Relaxed structures: TiNbC

One point defect at a time was put into TiNbC: Ti vacancy (site 1 of 2); Ti vacancy (site 2 of 2); Ti interstitial. The perfect cell has 24 atoms. Its lattice was held, and the atoms relaxed.

A neutral Ti vacancy (site 1 of 2) in TiNbC (R3m), 24-atom cell, relaxed in r2SCAN:
23
Lattice="3.0681 5.3141 0 3.0681 -5.3141 0 0 -3.5427 -10.0415" pbc="T T T"
C 4.579 -2.674 -9.447
C 1.549 -2.648 -9.433
C 3.042 -0.012 -9.447
Nb 4.616 -0.878 -8.186
Nb 3.068 1.771 -8.218
Nb 3.059 -3.493 -8.116
Nb 1.573 -0.918 -8.116
C 3.067 -1.772 -6.89
Ti 3.093 -5.3 -5.572
Ti 4.469 -2.613 -5.622
Ti 3.04 -0.137 -5.622
C 4.626 -0.872 -4.453
C 3.092 -3.573 -4.409
C 1.52 -0.85 -4.409
Nb 3.036 -1.79 -3.203
Nb 4.658 0.897 -3.194
Nb 3.105 3.585 -3.194
Nb 1.559 0.9 -3.095
C 3.055 -5.322 -1.869
Ti 3.061 -3.614 -0.605
Ti 1.469 -0.856 -0.605
Ti 4.645 -0.861 -0.623
Ti 3.068 1.771 -0.543

A neutral Ti vacancy (site 1 of 2) in TiNbC (R3m), 24-atom cell, relaxed in PBEsol:
23
Lattice="3.0454 5.2748 0 3.0454 -5.2748 0 0 -3.5165 -9.9576" pbc="T T T"
C 4.546 -2.654 -9.363
C 1.534 -2.631 -9.35
C 3.02 -0.011 -9.363
Nb 4.576 -0.874 -8.119
Nb 3.044 1.758 -8.138
Nb 3.036 -3.473 -8.046
Nb 1.555 -0.909 -8.046
C 3.04 -1.761 -6.823
Ti 4.455 -2.594 -5.579
Ti 3.027 -0.12 -5.579
Ti 3.07 -5.261 -5.539
C 3.065 -3.539 -4.379
C 1.513 -0.851 -4.379
C 4.591 -0.866 -4.414
Nb 3.022 -1.771 -3.176
Nb 4.619 0.89 -3.167
Nb 3.08 3.555 -3.167
Nb 1.543 0.891 -3.072
C 3.034 -5.281 -1.853
Ti 3.038 -3.586 -0.599
Ti 1.459 -0.851 -0.599
Ti 4.607 -0.857 -0.615
Ti 3.042 1.756 -0.546

A neutral Ti vacancy (site 2 of 2) in TiNbC (R3m), 24-atom cell, relaxed in r2SCAN:
{"group": "R3m", "cell": {"a": 6.136, "c": 30.124}, "sites": [["C", "3a", 0, 0, 0.0606], ["C", "3a", 0, 0, 0.5623], ["C", "9b", 0.0045, 0.5022, 0.8141], ["C", "9b", 0.1688, 0.3375, 0.6464], ["Nb", "3a", 0, 0, 0.439], ["Nb", "3a", 0, 0, 0.9345], ["Nb", "9b", 0.1686, 0.3373, 0.771], ["Nb", "9b", 0.1715, 0.3431, 0.2732], ["Ti", "3a", 0, 0, 0.1863], ["Ti", "9b", 0.013, 0.5065, 0.1872], ["Ti", "9b", 0.0167, 0.5084, 0.6853]]}

A neutral Ti vacancy (site 2 of 2) in TiNbC (R3m), 24-atom cell, relaxed in PBEsol:
{"group": "R3m", "cell": {"a": 6.091, "c": 29.873}, "sites": [["C", "3a", 0, 0, 0.4377], ["C", "3a", 0, 0, 0.9393], ["C", "9b", 0.003, 0.5015, 0.6868], ["C", "9b", 0.1687, 0.3373, 0.5195], ["Nb", "3a", 0, 0, 0.0648], ["Nb", "3a", 0, 0, 0.5609], ["Nb", "9b", 0.0036, 0.5018, 0.5625], ["Nb", "9b", 0.0084, 0.5042, 0.0604], ["Ti", "3a", 0, 0, 0.8138], ["Ti", "9b", 0.1728, 0.3456, 0.1462], ["Ti", "9b", 0.1742, 0.3484, 0.6477]]}

A neutral Ti interstitial in TiNbC (R3m), 24-atom cell, relaxed in r2SCAN:
25
Lattice="3.0681 5.3141 0 3.0681 -5.3141 0 0 -3.5427 -10.0415" pbc="T T T"
C 1.634 -2.886 -9.384
C 4.626 -2.886 -9.384
C 3.13 -0.203 -9.438
Nb 1.582 -1.074 -8.178
Nb 4.678 -1.074 -8.178
Nb 3.13 -3.717 -8.1
Nb 3.13 1.597 -8.144
C 3.13 -1.977 -6.93
Ti 3.13 -0.164 -6.076
Ti 3.13 -5.076 -5.459
Ti 1.678 -2.459 -5.532
Ti 4.581 -2.459 -5.532
Ti 3.13 1.108 -4.529
C 1.641 -0.591 -4.405
C 4.619 -0.591 -4.405
C 3.13 -3.32 -4.253
Nb 3.13 3.708 -3.193
Nb 3.13 -1.475 -3.103
Nb 1.47 1.159 -2.81
Nb 4.79 1.159 -2.81
C 3.13 -5.427 -1.708
Ti 1.528 -1.064 -0.583
Ti 4.732 -1.064 -0.583
Ti 3.13 1.552 -0.482
Ti 3.13 -3.784 -0.446

A neutral Ti interstitial in TiNbC (R3m), 24-atom cell, relaxed in PBEsol:
25
Lattice="3.0454 5.2748 0 3.0454 -5.2748 0 0 -3.5165 -9.9576" pbc="T T T"
C 3.107 -0.193 -9.351
C 1.619 -2.858 -9.308
C 4.595 -2.858 -9.308
Nb 1.568 -1.066 -8.109
Nb 4.645 -1.066 -8.109
Nb 3.107 1.587 -8.073
Nb 3.107 -3.696 -8.039
C 3.107 -1.97 -6.881
Ti 3.107 -0.173 -6.031
Ti 1.664 -2.442 -5.486
Ti 4.549 -2.442 -5.486
Ti 3.107 -5.036 -5.421
Ti 3.107 1.104 -4.495
C 1.634 -0.584 -4.364
C 4.579 -0.584 -4.364
C 3.107 -3.298 -4.212
Nb 3.107 3.681 -3.167
Nb 3.107 -1.471 -3.071
Nb 1.461 1.131 -2.788
Nb 4.753 1.131 -2.788
C 3.107 -5.381 -1.687
Ti 1.522 -1.052 -0.575
Ti 4.692 -1.052 -0.575
Ti 3.107 1.552 -0.483
Ti 3.107 -3.741 -0.441
